Relaxed structures: TiNiAl6

A uniaxial stress strained TiNiAl6 along [100]. Positive strain is tensile. Indices refer to the conventional cell of the ordered crystal (C2). On the tetragonal axes of the simpler crystal in which Ti and Ni aren't told apart, [100] is of the type <101>. The atoms and the rest of the lattice relaxed, so that the only stress is the imposed one.

TiNiAl6 (C2), relaxed in r2SCAN+rVV10:
{"group": "C2", "cell": {"a": 8.815, "b": 11.598, "c": 7.64, "beta": 115.52}, "sites": [["Al", "4c", 0.0005, 0.8298, 0.7419], ["Al", "4c", 0.0007, 0.1681, 0.7498], ["Al", "4c", 0.0032, 0.5018, 0.7499], ["Al", "4c", 0.238, 0.3341, 0.3697], ["Al", "4c", 0.2404, 0.3336, 0.871], ["Al", "4c", 0.243, 0.4999, 0.1222], ["Al", "4c", 0.245, 0.5, 0.6214], ["Al", "4c", 0.2462, 0.1673, 0.1238], ["Al", "4c", 0.2473, 0.1677, 0.6224], ["Ni", "2a", 0, 0.3235, 0], ["Ni", "2b", 0, 0.3398, 0.5], ["Ni", "2b", 0, 0.6668, 0.5], ["Ti", "2a", 0, 0.6755, 0], ["Ti", "2a", 0, 0.9935, 0], ["Ti", "2b", 0, 0.9964, 0.5]]}

TiNiAl6 (C2), relaxed in HSE06:
{"group": "C2", "cell": {"a": 8.855, "b": 11.651, "c": 7.673, "beta": 115.59}, "sites": [["Al", "4c", 0, 0.1653, 0.7481], ["Al", "4c", 0.0001, 0.8298, 0.2564], ["Al", "4c", 0.0028, 0.5043, 0.7493], ["Al", "4c", 0.2364, 0.334, 0.369], ["Al", "4c", 0.24, 0.3334, 0.8717], ["Al", "4c", 0.244, 0.4992, 0.1227], ["Al", "4c", 0.2452, 0.1679, 0.6224], ["Al", "4c", 0.2459, 0.1662, 0.1223], ["Al", "4c", 0.2472, 0.4997, 0.6229], ["Ni", "2a", 0, 0.3098, 0], ["Ni", "2b", 0, 0.3532, 0.5], ["Ni", "2b", 0, 0.6753, 0.5], ["Ti", "2a", 0, 0.6743, 0], ["Ti", "2a", 0, 0.9931, 0], ["Ti", "2b", 0, 0.9949, 0.5]]}

TiNiAl6 (C2), relaxed in HSEsol:
{"group": "C2", "cell": {"a": 8.796, "b": 11.589, "c": 7.629, "beta": 115.62}, "sites": [["Al", "4c", 0.0001, 0.8297, 0.7438], ["Al", "4c", 0.0003, 0.165, 0.7481], ["Al", "4c", 0.003, 0.5047, 0.749], ["Al", "4c", 0.2357, 0.334, 0.3686], ["Al", "4c", 0.2395, 0.3334, 0.8715], ["Al", "4c", 0.2436, 0.4991, 0.1226], ["Al", "4c", 0.2453, 0.168, 0.6223], ["Al", "4c", 0.2459, 0.1663, 0.1225], ["Al", "4c", 0.2472, 0.4995, 0.6228], ["Ni", "2a", 0, 0.3091, 0], ["Ni", "2b", 0, 0.353, 0.5], ["Ni", "2b", 0, 0.6767, 0.5], ["Ti", "2a", 0, 0.6746, 0], ["Ti", "2a", 0, 0.993, 0], ["Ti", "2b", 0, 0.9945, 0.5]]}

TiNiAl6 (C2), -0.8% uniaxial strain along [100], relaxed in r2SCAN:
{"group": "C2", "cell": {"a": 8.757, "b": 11.643, "c": 7.656, "beta": 115.38}, "sites": [["Al", "4c", 0.0005, 0.83, 0.7423], ["Al", "4c", 0.0012, 0.1673, 0.7499], ["Al", "4c", 0.0034, 0.5025, 0.7504], ["Al", "4c", 0.237, 0.3341, 0.3695], ["Al", "4c", 0.2395, 0.3336, 0.871], ["Al", "4c", 0.2426, 0.4997, 0.1219], ["Al", "4c", 0.2445, 0.4999, 0.6212], ["Al", "4c", 0.2461, 0.1673, 0.1236], ["Al", "4c", 0.2474, 0.1678, 0.6219], ["Ni", "2a", 0, 0.3221, 0], ["Ni", "2b", 0, 0.3405, 0.5], ["Ni", "2b", 0, 0.6679, 0.5], ["Ti", "2a", 0, 0.6759, 0], ["Ti", "2a", 0, 0.9933, 0], ["Ti", "2b", 0, 0.996, 0.5]]}

TiNiAl6 (C2), -0.8% uniaxial strain along [100], relaxed in PBEsol:
{"group": "C2", "cell": {"a": 8.759, "b": 11.644, "c": 7.645, "beta": 115.35}, "sites": [["Al", "4c", 0.0004, 0.8297, 0.7419], ["Al", "4c", 0.0008, 0.1669, 0.749], ["Al", "4c", 0.0032, 0.5032, 0.75], ["Al", "4c", 0.2366, 0.3343, 0.3692], ["Al", "4c", 0.2394, 0.3337, 0.8713], ["Al", "4c", 0.2426, 0.4997, 0.122], ["Al", "4c", 0.2454, 0.4999, 0.6218], ["Al", "4c", 0.2462, 0.1671, 0.1235], ["Al", "4c", 0.247, 0.1679, 0.6219], ["Ni", "2a", 0, 0.3184, 0], ["Ni", "2b", 0, 0.3433, 0.5], ["Ni", "2b", 0, 0.668, 0.5], ["Ti", "2a", 0, 0.6763, 0], ["Ti", "2a", 0, 0.9929, 0], ["Ti", "2b", 0, 0.9958, 0.5]]}

TiNiAl6 (C2), -0.8% uniaxial strain along [100], relaxed in r2SCAN+rVV10:
{"group": "C2", "cell": {"a": 8.743, "b": 11.626, "c": 7.644, "beta": 115.38}, "sites": [["Al", "4c", 0.0005, 0.83, 0.7422], ["Al", "4c", 0.0012, 0.1674, 0.75], ["Al", "4c", 0.0034, 0.5024, 0.7504], ["Al", "4c", 0.2371, 0.3341, 0.3695], ["Al", "4c", 0.2395, 0.3336, 0.871], ["Al", "4c", 0.2426, 0.4997, 0.1219], ["Al", "4c", 0.2445, 0.4998, 0.6211], ["Al", "4c", 0.2461, 0.1673, 0.1238], ["Al", "4c", 0.2475, 0.1678, 0.6218], ["Ni", "2a", 0, 0.323, 0], ["Ni", "2b", 0, 0.3398, 0.5], ["Ni", "2b", 0, 0.6678, 0.5], ["Ti", "2a", 0, 0.6759, 0], ["Ti", "2a", 0, 0.9933, 0], ["Ti", "2b", 0, 0.9961, 0.5]]}

TiNiAl6 (C2), -0.8% uniaxial strain along [100], relaxed in HSE06:
{"group": "C2", "cell": {"a": 8.784, "b": 11.674, "c": 7.676, "beta": 115.41}, "sites": [["Al", "4c", 0.0001, 0.8299, 0.7438], ["Al", "4c", 0.0006, 0.1645, 0.7488], ["Al", "4c", 0.0031, 0.5048, 0.7497], ["Al", "4c", 0.2354, 0.334, 0.3688], ["Al", "4c", 0.2391, 0.3335, 0.8719], ["Al", "4c", 0.2434, 0.499, 0.1224], ["Al", "4c", 0.2453, 0.1681, 0.6217], ["Al", "4c", 0.246, 0.1663, 0.1222], ["Al", "4c", 0.2468, 0.4997, 0.6227], ["Ni", "2a", 0, 0.3097, 0], ["Ni", "2b", 0, 0.3529, 0.5], ["Ni", "2b", 0, 0.6755, 0.5], ["Ti", "2a", 0, 0.6748, 0], ["Ti", "2a", 0, 0.9929, 0], ["Ti", "2b", 0, 0.9947, 0.5]]}

TiNiAl6 (C2), -0.8% uniaxial strain along [100], relaxed in HSEsol:
{"group": "C2", "cell": {"a": 8.726, "b": 11.613, "c": 7.632, "beta": 115.45}, "sites": [["Al", "4c", 0.0002, 0.8299, 0.744], ["Al", "4c", 0.0009, 0.1641, 0.7488], ["Al", "4c", 0.0033, 0.5052, 0.7493], ["Al", "4c", 0.2346, 0.334, 0.3684], ["Al", "4c", 0.2386, 0.3334, 0.8716], ["Al", "4c", 0.243, 0.499, 0.1222], ["Al", "4c", 0.2453, 0.1681, 0.6216], ["Al", "4c", 0.246, 0.1663, 0.1224], ["Al", "4c", 0.2468, 0.4995, 0.6226], ["Ni", "2a", 0, 0.309, 0], ["Ni", "2b", 0, 0.3527, 0.5], ["Ni", "2b", 0, 0.677, 0.5], ["Ti", "2a", 0, 0.6751, 0], ["Ti", "2a", 0, 0.9927, 0], ["Ti", "2b", 0, 0.9943, 0.5]]}

TiNiAl6 (C2), -1.6% uniaxial strain along [100], relaxed in r2SCAN:
{"group": "C2", "cell": {"a": 8.687, "b": 11.671, "c": 7.662, "beta": 115.26}, "sites": [["Al", "4c", 0.0006, 0.8302, 0.7427], ["Al", "4c", 0.0017, 0.1665, 0.7502], ["Al", "4c", 0.0036, 0.503, 0.7509], ["Al", "4c", 0.2361, 0.334, 0.3693], ["Al", "4c", 0.2386, 0.3337, 0.8709], ["Al", "4c", 0.2421, 0.4995, 0.1216], ["Al", "4c", 0.244, 0.4998, 0.6209], ["Al", "4c", 0.2461, 0.1674, 0.1236], ["Al", "4c", 0.2474, 0.1679, 0.6213], ["Ni", "2a", 0, 0.3216, 0], ["Ni", "2b", 0, 0.3405, 0.5], ["Ni", "2b", 0, 0.6692, 0.5], ["Ti", "2a", 0, 0.6762, 0], ["Ti", "2a", 0, 0.9931, 0], ["Ti", "2b", 0, 0.9956, 0.5]]}

TiNiAl6 (C2), -1.6% uniaxial strain along [100], relaxed in PBEsol:
{"group": "C2", "cell": {"a": 8.688, "b": 11.671, "c": 7.651, "beta": 115.22}, "sites": [["Al", "4c", 0.0005, 0.8299, 0.7422], ["Al", "4c", 0.0013, 0.1661, 0.7494], ["Al", "4c", 0.0034, 0.5037, 0.7504], ["Al", "4c", 0.2357, 0.3342, 0.369], ["Al", "4c", 0.2385, 0.3337, 0.8712], ["Al", "4c", 0.2421, 0.4995, 0.1216], ["Al", "4c", 0.2449, 0.4998, 0.6215], ["Al", "4c", 0.2462, 0.1672, 0.1235], ["Al", "4c", 0.247, 0.168, 0.6212], ["Ni", "2a", 0, 0.3182, 0], ["Ni", "2b", 0, 0.3433, 0.5], ["Ni", "2b", 0, 0.6693, 0.5], ["Ti", "2a", 0, 0.6766, 0], ["Ti", "2a", 0, 0.9927, 0], ["Ti", "2b", 0, 0.9955, 0.5]]}

TiNiAl6 (C2), -1.6% uniaxial strain along [100], relaxed in r2SCAN+rVV10:
{"group": "C2", "cell": {"a": 8.673, "b": 11.654, "c": 7.65, "beta": 115.27}, "sites": [["Al", "4c", 0.0006, 0.8302, 0.7426], ["Al", "4c", 0.0017, 0.1665, 0.7502], ["Al", "4c", 0.0036, 0.5029, 0.751], ["Al", "4c", 0.2361, 0.334, 0.3692], ["Al", "4c", 0.2386, 0.3337, 0.8709], ["Al", "4c", 0.2421, 0.4995, 0.1217], ["Al", "4c", 0.2439, 0.4997, 0.6208], ["Al", "4c", 0.2461, 0.1674, 0.1237], ["Al", "4c", 0.2475, 0.1678, 0.6213], ["Ni", "2a", 0, 0.3226, 0], ["Ni", "2b", 0, 0.3399, 0.5], ["Ni", "2b", 0, 0.6691, 0.5], ["Ti", "2a", 0, 0.6763, 0], ["Ti", "2a", 0, 0.9931, 0], ["Ti", "2b", 0, 0.9956, 0.5]]}

TiNiAl6 (C2), -1.6% uniaxial strain along [100], relaxed in HSE06:
{"group": "C2", "cell": {"a": 8.713, "b": 11.706, "c": 7.683, "beta": 115.28}, "sites": [["Al", "4c", 0.0001, 0.8301, 0.7443], ["Al", "4c", 0.0014, 0.1635, 0.7494], ["Al", "4c", 0.0032, 0.5053, 0.7497], ["Al", "4c", 0.2342, 0.3338, 0.3684], ["Al", "4c", 0.2379, 0.3333, 0.8719], ["Al", "4c", 0.2427, 0.4986, 0.1219], ["Al", "4c", 0.2452, 0.1682, 0.6208], ["Al", "4c", 0.2462, 0.1662, 0.1225], ["Al", "4c", 0.2463, 0.4994, 0.6225], ["Ni", "2a", 0, 0.3088, 0], ["Ni", "2b", 0, 0.3535, 0.5], ["Ni", "2b", 0, 0.6791, 0.5], ["Ti", "2a", 0, 0.6749, 0], ["Ti", "2a", 0, 0.9925, 0], ["Ti", "2b", 0, 0.9942, 0.5]]}

TiNiAl6 (C2), -1.6% uniaxial strain along [100], relaxed in HSEsol:
{"group": "C2", "cell": {"a": 8.655, "b": 11.641, "c": 7.638, "beta": 115.32}, "sites": [["Al", "4c", 0.0003, 0.8301, 0.7444], ["Al", "4c", 0.0016, 0.1632, 0.7495], ["Al", "4c", 0.0035, 0.5058, 0.7495], ["Al", "4c", 0.2335, 0.3339, 0.368], ["Al", "4c", 0.2375, 0.3334, 0.8715], ["Al", "4c", 0.2423, 0.4987, 0.1218], ["Al", "4c", 0.2452, 0.1683, 0.6208], ["Al", "4c", 0.2461, 0.1663, 0.1225], ["Al", "4c", 0.2464, 0.4994, 0.6224], ["Ni", "2a", 0, 0.3084, 0], ["Ni", "2b", 0, 0.353, 0.5], ["Ni", "2b", 0, 0.6789, 0.5], ["Ti", "2a", 0, 0.6753, 0], ["Ti", "2a", 0, 0.9923, 0], ["Ti", "2b", 0, 0.9939, 0.5]]}

TiNiAl6 (C2), -2.4% uniaxial strain along [100], relaxed in r2SCAN:
{"group": "C2", "cell": {"a": 8.616, "b": 11.698, "c": 7.671, "beta": 115.18}, "sites": [["Al", "4c", 0.0006, 0.8304, 0.7431], ["Al", "4c", 0.0023, 0.1657, 0.7504], ["Al", "4c", 0.0038, 0.5036, 0.7513], ["Al", "4c", 0.2351, 0.3339, 0.369], ["Al", "4c", 0.2376, 0.3337, 0.8707], ["Al", "4c", 0.2416, 0.4992, 0.1213], ["Al", "4c", 0.2433, 0.4997, 0.6205], ["Al", "4c", 0.2461, 0.1675, 0.1236], ["Al", "4c", 0.2474, 0.168, 0.6206], ["Ni", "2a", 0, 0.321, 0], ["Ni", "2b", 0, 0.3407, 0.5], ["Ni", "2b", 0, 0.6707, 0.5], ["Ti", "2a", 0, 0.6765, 0], ["Ti", "2a", 0, 0.9929, 0], ["Ti", "2b", 0, 0.9952, 0.5]]}

TiNiAl6 (C2), -2.4% uniaxial strain along [100], relaxed in PBEsol:
{"group": "C2", "cell": {"a": 8.618, "b": 11.699, "c": 7.659, "beta": 115.11}, "sites": [["Al", "4c", 0.0005, 0.8301, 0.7427], ["Al", "4c", 0.0019, 0.1653, 0.7498], ["Al", "4c", 0.0035, 0.5043, 0.7506], ["Al", "4c", 0.2348, 0.3341, 0.3688], ["Al", "4c", 0.2376, 0.3338, 0.8711], ["Al", "4c", 0.2416, 0.4992, 0.1213], ["Al", "4c", 0.2444, 0.4997, 0.6212], ["Al", "4c", 0.2462, 0.1673, 0.1234], ["Al", "4c", 0.247, 0.1682, 0.6205], ["Ni", "2a", 0, 0.3178, 0], ["Ni", "2b", 0, 0.3435, 0.5], ["Ni", "2b", 0, 0.6707, 0.5], ["Ti", "2a", 0, 0.6768, 0], ["Ti", "2a", 0, 0.9924, 0], ["Ti", "2b", 0, 0.995, 0.5]]}

TiNiAl6 (C2), -2.4% uniaxial strain along [100], relaxed in r2SCAN+rVV10:
{"group": "C2", "cell": {"a": 8.602, "b": 11.681, "c": 7.658, "beta": 115.18}, "sites": [["Al", "4c", 0.0006, 0.8303, 0.743], ["Al", "4c", 0.0023, 0.1657, 0.7504], ["Al", "4c", 0.0038, 0.5035, 0.7514], ["Al", "4c", 0.2351, 0.3338, 0.369], ["Al", "4c", 0.2376, 0.3337, 0.8706], ["Al", "4c", 0.2416, 0.4992, 0.1213], ["Al", "4c", 0.2433, 0.4997, 0.6204], ["Al", "4c", 0.246, 0.1675, 0.1237], ["Al", "4c", 0.2475, 0.168, 0.6206], ["Ni", "2a", 0, 0.3221, 0], ["Ni", "2b", 0, 0.34, 0.5], ["Ni", "2b", 0, 0.6706, 0.5], ["Ti", "2a", 0, 0.6765, 0], ["Ti", "2a", 0, 0.9929, 0], ["Ti", "2b", 0, 0.9952, 0.5]]}

TiNiAl6 (C2), -2.4% uniaxial strain along [100], relaxed in HSE06:
{"group": "C2", "cell": {"a": 8.642, "b": 11.736, "c": 7.689, "beta": 115.16}, "sites": [["Al", "4c", 0.0002, 0.8302, 0.7447], ["Al", "4c", 0.0021, 0.1626, 0.7502], ["Al", "4c", 0.0033, 0.5058, 0.7499], ["Al", "4c", 0.233, 0.3337, 0.368], ["Al", "4c", 0.2368, 0.3333, 0.8718], ["Al", "4c", 0.2419, 0.4983, 0.1214], ["Al", "4c", 0.245, 0.1685, 0.6199], ["Al", "4c", 0.246, 0.4993, 0.6224], ["Al", "4c", 0.2464, 0.1661, 0.1226], ["Ni", "2a", 0, 0.3082, 0], ["Ni", "2b", 0, 0.3539, 0.5], ["Ni", "2b", 0, 0.681, 0.5], ["Ti", "2a", 0, 0.6751, 0], ["Ti", "2a", 0, 0.9922, 0], ["Ti", "2b", 0, 0.9939, 0.5]]}

TiNiAl6 (C2), -2.4% uniaxial strain along [100], relaxed in HSEsol:
{"group": "C2", "cell": {"a": 8.585, "b": 11.675, "c": 7.646, "beta": 115.22}, "sites": [["Al", "4c", 0.0004, 0.8302, 0.745], ["Al", "4c", 0.0024, 0.1623, 0.7502], ["Al", "4c", 0.0033, 0.5063, 0.7494], ["Al", "4c", 0.2323, 0.3336, 0.3675], ["Al", "4c", 0.2362, 0.3333, 0.8713], ["Al", "4c", 0.2415, 0.4982, 0.1212], ["Al", "4c", 0.245, 0.1686, 0.6197], ["Al", "4c", 0.246, 0.4991, 0.6223], ["Al", "4c", 0.2464, 0.1662, 0.1229], ["Ni", "2a", 0, 0.3075, 0], ["Ni", "2b", 0, 0.3538, 0.5], ["Ni", "2b", 0, 0.6823, 0.5], ["Ti", "2a", 0, 0.6754, 0], ["Ti", "2a", 0, 0.992, 0], ["Ti", "2b", 0, 0.9935, 0.5]]}

TiNiAl6 (C2), -2.4% uniaxial strain along [100], other dimensions held, relaxed in r2SCAN:
{"group": "C2", "cell": {"a": 8.616, "b": 11.616, "c": 7.619, "beta": 114.99}, "sites": [["Al", "4c", 0.0007, 0.8303, 0.7426], ["Al", "4c", 0.0019, 0.1666, 0.7504], ["Al", "4c", 0.0039, 0.5028, 0.7513], ["Al", "4c", 0.2361, 0.3339, 0.3695], ["Al", "4c", 0.2388, 0.3337, 0.8712], ["Al", "4c", 0.2422, 0.4995, 0.1217], ["Al", "4c", 0.2438, 0.4997, 0.6207], ["Al", "4c", 0.2459, 0.1675, 0.1235], ["Al", "4c", 0.2479, 0.1678, 0.621], ["Ni", "2a", 0, 0.3241, 0], ["Ni", "2b", 0, 0.3386, 0.5], ["Ni", "2b", 0, 0.6688, 0.5], ["Ti", "2a", 0, 0.6763, 0], ["Ti", "2a", 0, 0.9931, 0], ["Ti", "2b", 0, 0.9957, 0.5]]}

TiNiAl6 (C2), -2.4% uniaxial strain along [100], other dimensions held, relaxed in PBEsol:
{"group": "C2", "cell": {"a": 8.618, "b": 11.616, "c": 7.61, "beta": 114.99}, "sites": [["Al", "4c", 0.0006, 0.83, 0.7422], ["Al", "4c", 0.0014, 0.1663, 0.7497], ["Al", "4c", 0.0037, 0.5033, 0.7511], ["Al", "4c", 0.2359, 0.3342, 0.3694], ["Al", "4c", 0.2388, 0.3337, 0.8714], ["Al", "4c", 0.2423, 0.4996, 0.1218], ["Al", "4c", 0.2446, 0.4997, 0.6213], ["Al", "4c", 0.246, 0.1674, 0.1233], ["Al", "4c", 0.2476, 0.1679, 0.6211], ["Ni", "2a", 0, 0.3214, 0], ["Ni", "2b", 0, 0.3407, 0.5], ["Ni", "2b", 0, 0.6685, 0.5], ["Ti", "2a", 0, 0.6767, 0], ["Ti", "2a", 0, 0.9928, 0], ["Ti", "2b", 0, 0.9956, 0.5]]}

TiNiAl6 (C2), -2.4% uniaxial strain along [100], other dimensions held, relaxed in r2SCAN+rVV10:
{"group": "C2", "cell": {"a": 8.602, "b": 11.6, "c": 7.605, "beta": 114.98}, "sites": [["Al", "4c", 0.0007, 0.8303, 0.7425], ["Al", "4c", 0.0019, 0.1667, 0.7504], ["Al", "4c", 0.0039, 0.5026, 0.7513], ["Al", "4c", 0.2361, 0.3339, 0.3694], ["Al", "4c", 0.2388, 0.3337, 0.8711], ["Al", "4c", 0.2422, 0.4996, 0.1217], ["Al", "4c", 0.2438, 0.4996, 0.6207], ["Al", "4c", 0.2459, 0.1675, 0.1236], ["Al", "4c", 0.248, 0.1677, 0.621], ["Ni", "2a", 0, 0.3247, 0], ["Ni", "2b", 0, 0.3381, 0.5], ["Ni", "2b", 0, 0.6687, 0.5], ["Ti", "2a", 0, 0.6764, 0], ["Ti", "2a", 0, 0.9931, 0], ["Ti", "2b", 0, 0.9958, 0.5]]}

TiNiAl6 (C2), -2.4% uniaxial strain along [100], other dimensions held, relaxed in HSE06:
{"group": "C2", "cell": {"a": 8.642, "b": 11.649, "c": 7.639, "beta": 115.06}, "sites": [["Al", "4c", 0.0004, 0.8303, 0.7439], ["Al", "4c", 0.0013, 0.1643, 0.7494], ["Al", "4c", 0.0038, 0.5045, 0.7511], ["Al", "4c", 0.2348, 0.334, 0.3689], ["Al", "4c", 0.2386, 0.3336, 0.8722], ["Al", "4c", 0.2429, 0.499, 0.1221], ["Al", "4c", 0.2457, 0.4996, 0.622], ["Al", "4c", 0.246, 0.1666, 0.1222], ["Al", "4c", 0.2461, 0.1681, 0.6209], ["Ni", "2a", 0, 0.3133, 0], ["Ni", "2b", 0, 0.3489, 0.5], ["Ni", "2b", 0, 0.6749, 0.5], ["Ti", "2a", 0, 0.6755, 0], ["Ti", "2a", 0, 0.9929, 0], ["Ti", "2b", 0, 0.9946, 0.5]]}

TiNiAl6 (C2), -2.4% uniaxial strain along [100], other dimensions held, relaxed in HSEsol:
{"group": "C2", "cell": {"a": 8.585, "b": 11.588, "c": 7.596, "beta": 115.09}, "sites": [["Al", "4c", 0.0005, 0.8303, 0.7441], ["Al", "4c", 0.0016, 0.1639, 0.7494], ["Al", "4c", 0.004, 0.5049, 0.7508], ["Al", "4c", 0.2341, 0.3339, 0.3685], ["Al", "4c", 0.2381, 0.3335, 0.8718], ["Al", "4c", 0.2425, 0.4989, 0.122], ["Al", "4c", 0.2457, 0.4995, 0.6219], ["Al", "4c", 0.246, 0.1666, 0.1224], ["Al", "4c", 0.2462, 0.1682, 0.6207], ["Ni", "2a", 0, 0.3126, 0], ["Ni", "2b", 0, 0.3489, 0.5], ["Ni", "2b", 0, 0.6764, 0.5], ["Ti", "2a", 0, 0.6757, 0], ["Ti", "2a", 0, 0.9927, 0], ["Ti", "2b", 0, 0.9942, 0.5]]}
